Relaxed structures: Sc2IrAgAl4

Biaxial strain was applied to Sc2IrAgAl4 in the (010) plane. Positive strain is tensile. Indices refer to the conventional cell of the ordered crystal (Amm2). The atoms and the rest of the lattice relaxed, so that the only stress is the imposed one.

Sc2IrAgAl4 (Amm2), relaxed in PBEsol (GPAW):
{"group": "Amm2", "cell": {"a": 6.78, "b": 4.179, "c": 9.767}, "sites": [["Ag", "2b", 0.5, 0, 0.8663], ["Al", "4c", 0.1939, 0, 0.7103], ["Al", "4c", 0.2951, 0, 0.4374], ["Ir", "2a", 0, 0, 0.2809], ["Sc", "2a", 0, 0, 0.0001], ["Sc", "2b", 0.5, 0, 0.1504]]}

Sc2IrAgAl4 (Amm2), -0.5% biaxial strain in the (010) plane, relaxed in r2SCAN (VASP):
{"group": "Amm2", "cell": {"a": 6.77, "b": 4.213, "c": 9.772}, "sites": [["Ag", "2b", 0.5, 0, 0.8667], ["Al", "4c", 0.1927, 0, 0.7112], ["Al", "4c", 0.2954, 0, 0.4365], ["Ir", "2a", 0, 0, 0.2803], ["Sc", "2a", 0, 0, 0.0002], ["Sc", "2b", 0.5, 0, 0.1506]]}

Sc2IrAgAl4 (Amm2), -0.5% biaxial strain in the (010) plane, relaxed in PBEsol (GPAW):
{"group": "Amm2", "cell": {"a": 6.746, "b": 4.196, "c": 9.718}, "sites": [["Ag", "2b", 0.5, 0, 0.8672], ["Al", "4c", 0.1941, 0, 0.71], ["Al", "4c", 0.2951, 0, 0.4376], ["Ir", "2a", 0, 0, 0.28], ["Sc", "2a", 0, 0, 0.9995], ["Sc", "2b", 0.5, 0, 0.1513]]}

Sc2IrAgAl4 (Amm2), -1% biaxial strain in the (010) plane, relaxed in r2SCAN (VASP):
{"group": "Amm2", "cell": {"a": 6.736, "b": 4.23, "c": 9.723}, "sites": [["Ag", "2b", 0.5, 0, 0.8675], ["Al", "4c", 0.193, 0, 0.7107], ["Al", "4c", 0.2955, 0, 0.4368], ["Ir", "2a", 0, 0, 0.2795], ["Sc", "2a", 0, 0, 0.9995], ["Sc", "2b", 0.5, 0, 0.1515]]}

Sc2IrAgAl4 (Amm2), -1% biaxial strain in the (010) plane, relaxed in PBEsol (GPAW):
{"group": "Amm2", "cell": {"a": 6.712, "b": 4.214, "c": 9.669}, "sites": [["Ag", "2b", 0.5, 0, 0.868], ["Al", "4c", 0.1942, 0, 0.7096], ["Al", "4c", 0.2952, 0, 0.4378], ["Ir", "2a", 0, 0, 0.2791], ["Sc", "2a", 0, 0, 0.9988], ["Sc", "2b", 0.5, 0, 0.1523]]}

Sc2IrAgAl4 (Amm2), -1.5% biaxial strain in the (010) plane, relaxed in r2SCAN (VASP):
{"group": "Amm2", "cell": {"a": 6.702, "b": 4.247, "c": 9.673}, "sites": [["Ag", "2b", 0.5, 0, 0.8683], ["Al", "4c", 0.1932, 0, 0.7103], ["Al", "4c", 0.2956, 0, 0.4371], ["Ir", "2a", 0, 0, 0.2787], ["Sc", "2a", 0, 0, 0.9988], ["Sc", "2b", 0.5, 0, 0.1524]]}

Sc2IrAgAl4 (Amm2), -1.5% biaxial strain in the (010) plane, relaxed in PBEsol (GPAW):
{"group": "Amm2", "cell": {"a": 6.678, "b": 4.231, "c": 9.62}, "sites": [["Ag", "2b", 0.5, 0, 0.8689], ["Al", "4c", 0.1944, 0, 0.7093], ["Al", "4c", 0.2952, 0, 0.4381], ["Ir", "2a", 0, 0, 0.2782], ["Sc", "2a", 0, 0, 0.9981], ["Sc", "2b", 0.5, 0, 0.1532]]}

Sc2IrAgAl4 (Amm2), -1.5% biaxial strain in the (010) plane, other dimensions held, relaxed in r2SCAN (VASP):
{"group": "Amm2", "cell": {"a": 6.702, "b": 4.197, "c": 9.673}, "sites": [["Ag", "2b", 0.5, 0, 0.8674], ["Al", "4c", 0.1935, 0, 0.7102], ["Al", "4c", 0.2959, 0, 0.4375], ["Ir", "2a", 0, 0, 0.2797], ["Sc", "2a", 0, 0, 0.9991], ["Sc", "2b", 0.5, 0, 0.1515]]}

Sc2IrAgAl4 (Amm2), -1.5% biaxial strain in the (010) plane, other dimensions held, relaxed in PBEsol (GPAW):
{"group": "Amm2", "cell": {"a": 6.678, "b": 4.179, "c": 9.62}, "sites": [["Ag", "2b", 0.5, 0, 0.8679], ["Al", "4c", 0.1947, 0, 0.7091], ["Al", "4c", 0.2956, 0, 0.4385], ["Ir", "2a", 0, 0, 0.2794], ["Sc", "2a", 0, 0, 0.9984], ["Sc", "2b", 0.5, 0, 0.1522]]}
